Relaxed structures: LiSc2Ga2

Films of LiSc2Ga2 with (100) faces were cut to different thicknesses. Each has the bulk's composition, and bare surfaces. Indices refer to the conventional cell of the ordered crystal (P4/mbm). The in-plane lattice was held at the bulk's, and all atoms relaxed.

The (100) surface of LiSc2Ga2 (P4/mbm), 6.9 Å film, relaxed in PBE (Quantum ESPRESSO):
10
Lattice="6.8706 0 0 0 4.1238 0 0 0 18.6966" pbc="T T F"
Sc 4.463 2.062 6.646
Ga 2.549 0 6.689
Li 0.044 0 7.545
Ga 4.399 0 8.575
Sc 2.287 2.062 8.768
Sc 5.722 2.062 9.929
Ga 0.963 0 10.122
Li 3.479 0 11.152
Ga 5.984 0 12.008
Sc 1.028 2.062 12.051

The (100) surface of LiSc2Ga2 (P4/mbm), 10.3 Å film, relaxed in PBE (Quantum ESPRESSO):
15
Lattice="6.8706 0 0 0 4.1238 0 0 0 22.1326" pbc="T T F"
Ga 2.546 0 6.635
Sc 4.413 2.062 6.582
Li 0.034 0 7.537
Ga 4.411 0 8.529
Sc 2.301 2.062 8.799
Sc 5.695 2.062 9.983
Ga 0.916 0 10.103
Li 3.435 0 11.066
Ga 5.955 0 12.03
Sc 1.176 2.062 12.15
Sc 4.57 2.062 13.334
Ga 2.459 0 13.603
Li 6.836 0 14.596
Ga 4.325 0 15.498
Sc 2.457 2.062 15.551

The (100) surface of LiSc2Ga2 (P4/mbm), 13.7 Å film, relaxed in PBE (Quantum ESPRESSO):
20
Lattice="6.8706 0 0 0 4.1238 0 0 0 25.5687" pbc="T T F"
Ga 2.538 0 6.616
Sc 4.427 2.062 6.578
Li 0.035 0 7.539
Ga 4.402 0 8.517
Sc 2.306 2.062 8.783
Sc 5.721 2.062 9.951
Ga 0.939 0 10.107
Li 3.452 0 11.068
Ga 5.946 0 12
Sc 1.152 2.062 12.189
Sc 4.588 2.062 13.38
Ga 2.511 0 13.568
Li 0.016 0 14.501
Ga 4.374 0 15.462
Sc 2.286 2.062 15.617
Sc 5.741 2.062 16.786
Ga 0.966 0 17.052
Li 3.47 0 18.03
Ga 5.973 0 18.953
Sc 0.992 2.062 18.99
